Relaxed structures: Ti5NbN6

One point defect at a time was put into Ti5NbN6: Nb-on-Ti antisite (site 1 of 3); C interstitial. The perfect cell has 36 atoms. Its lattice was held, and the atoms relaxed.

A neutral Nb-on-Ti antisite (site 1 of 3) in Ti5NbN6 (C2/m), 36-atom cell, relaxed in PBEsol:
36
Lattice="4.9699 -4.4868 0.0018 -4.9699 -4.4868 -0.0018 3.6117 0 -7.6692" pbc="T T T"
Ti 3.608 -5.985 -7.659
Ti -1.345 -4.487 -7.667
Ti 3.608 -2.989 -7.659
N 0.005 -5.984 -7.03
N 4.957 -4.487 -7
N 0.005 -2.989 -7.03
Ti 6.322 -5.982 -6.39
Ti 1.353 -4.487 -6.404
Ti 6.322 -2.991 -6.39
N 2.713 -5.984 -5.792
N 7.685 -4.487 -5.795
N 2.713 -2.99 -5.792
Ti 4.044 -7.48 -5.131
Ti 4.046 -4.487 -5.139
Ti 4.044 -1.494 -5.131
N 5.36 -5.99 -4.507
N 0.387 -4.487 -4.507
N 5.36 -2.984 -4.507
Nb 1.813 -5.976 -3.833
Nb 6.77 -4.487 -3.833
Nb 1.813 -2.998 -3.833
N -1.748 -5.985 -3.163
N 3.264 -4.487 -3.207
N -1.748 -2.989 -3.163
Ti -0.425 -7.479 -2.546
Ti -0.451 -4.487 -2.541
Ti -0.425 -1.494 -2.546
N 0.861 -6.019 -1.884
N -4.074 -4.487 -1.872
N 0.861 -2.955 -1.884
Ti -2.712 -5.971 -1.269
Nb 2.25 -4.487 -1.287
Ti -2.712 -3.002 -1.269
N -1.338 -7.452 -0.628
N -1.358 -4.487 -0.638
N -1.338 -1.521 -0.628

A neutral C interstitial in Ti5NbN6 (C2/m), 36-atom cell, relaxed in PBEsol:
37
Lattice="4.9699 -4.4868 0.0018 -4.9699 -4.4868 -0.0018 3.6117 0 -7.6692" pbc="T T T"
N 4.878 -7.55 -7.096
N 4.895 -4.527 -7.051
N 4.878 -1.504 -7.096
Ti 1.273 -4.527 -6.479
Ti 6.259 -6.019 -6.4
Ti 6.259 -3.036 -6.4
N 7.651 -4.527 -5.92
N 2.645 -6.019 -5.838
N 2.645 -3.035 -5.838
Ti 3.98 -7.541 -5.213
Ti 3.949 -4.527 -5.182
Ti 3.98 -1.513 -5.213
N 5.297 -6.033 -4.569
N 0.337 -4.527 -4.564
N 5.297 -3.021 -4.569
Nb 1.764 -6.009 -3.9
Nb 6.743 -4.527 -3.925
Nb 1.764 -3.046 -3.9
C 3.168 -4.527 -3.215
N -1.802 -3.052 -3.225
N 3.168 -1.516 -3.223
Ti -0.415 -7.364 -2.676
Ti -0.415 -1.69 -2.676
Ti -0.507 -4.527 -2.558
N -3.88 -4.527 -1.955
N 3.846 -4.527 -2.036
N 0.848 -5.998 -1.906
N 0.848 -3.056 -1.906
Ti 2.219 -7.502 -1.283
Ti 2.219 -1.553 -1.283
Ti 2.095 -4.527 -1.242
N -1.405 -4.527 -0.67
N -1.462 -7.361 -0.561
N -1.462 -1.694 -0.561
Ti 4.794 -4.527 -0.226
Ti -0.053 -6.025 -0.006
Ti -0.053 -3.03 -0.006
